Relaxed structures: In2TeSe

Biaxial strain was applied to a sheet of In2TeSe in its plane. Positive strain is tensile. Only the atoms relaxed in the strained cells.

A sheet of In2TeSe, -3% biaxial strain in its plane, relaxed in PBEsol (VASP):
4
Lattice="4.0196 0 0 -2.0098 3.4811 0 0 0 18.4599" pbc="T T F"
Te 2.01 1.16 6.441
In 0 0 7.977
In 0 0 10.741
Se 2.01 1.16 12.014

A sheet of In2TeSe, -1.5% biaxial strain in its plane, relaxed in PBEsol (VASP):
4
Lattice="4.0818 0 0 -2.0409 3.5349 0 0 0 18.4599" pbc="T T F"
Te 2.041 1.178 6.474
In 0 0 7.975
In 0 0 10.743
Se 2.041 1.178 11.982

A sheet of In2TeSe, +1.5% biaxial strain in its plane, relaxed in PBEsol (VASP):
4
Lattice="4.2061 0 0 -2.103 3.6426 0 0 0 18.4599" pbc="T T F"
Te 2.103 1.214 6.54
In 0 0 7.972
In 0 0 10.747
Se 2.103 1.214 11.914

A sheet of In2TeSe, +3% biaxial strain in its plane, relaxed in PBEsol (VASP):
4
Lattice="4.2682 0 0 -2.1341 3.6964 0 0 0 18.4599" pbc="T T F"
Te 2.134 1.232 6.573
In 0 0 7.971
In 0 0 10.75
Se 2.134 1.232 11.879
